Relaxed structures: Pd3Ni3GeSi2

Biaxial strain was applied to Pd3Ni3GeSi2 in the (0001) plane. Positive strain is tensile. The atoms and the rest of the lattice relaxed, so that the only stress is the imposed one.

Pd3Ni3GeSi2 (P-6), +0.8% biaxial strain in the (0001) plane, relaxed in PBEsol (VASP):
{"group": "P-6", "cell": {"a": 6.199, "c": 3.423}, "sites": [["Ge", "1a", 0, 0, 0], ["Ni", "3j", 0.4151, 0.082, 0], ["Pd", "3k", 0.0722, 0.721, 0.5], ["Si", "1c", "1/3", "2/3", 0], ["Si", "1f", "2/3", "1/3", 0.5]]}

Pd3Ni3GeSi2 (P-6), +1.6% biaxial strain in the (0001) plane, relaxed in PBEsol (VASP):
{"group": "P-6", "cell": {"a": 6.248, "c": 3.382}, "sites": [["Ge", "1a", 0, 0, 0], ["Ni", "3j", 0.4135, 0.081, 0], ["Pd", "3k", 0.071, 0.7195, 0.5], ["Si", "1c", "1/3", "2/3", 0], ["Si", "1f", "2/3", "1/3", 0.5]]}

Pd3Ni3GeSi2 (P-6), +2.4% biaxial strain in the (0001) plane, relaxed in PBEsol (VASP):
{"group": "P-6", "cell": {"a": 6.297, "c": 3.338}, "sites": [["Ge", "1a", 0, 0, 0], ["Ni", "3j", 0.4117, 0.0796, 0], ["Pd", "3k", 0.0696, 0.7179, 0.5], ["Si", "1c", "1/3", "2/3", 0], ["Si", "1f", "2/3", "1/3", 0.5]]}

Pd3Ni3GeSi2 (P-6), +2.4% biaxial strain in the (0001) plane, other dimensions held, relaxed in PBEsol (VASP):
{"group": "P-6", "cell": {"a": 6.297, "c": 3.463}, "sites": [["Ge", "1a", 0, 0, 0], ["Ni", "3j", 0.4143, 0.0824, 0], ["Pd", "3k", 0.0723, 0.7176, 0.5], ["Si", "1c", "1/3", "2/3", 0], ["Si", "1f", "2/3", "1/3", 0.5]]}
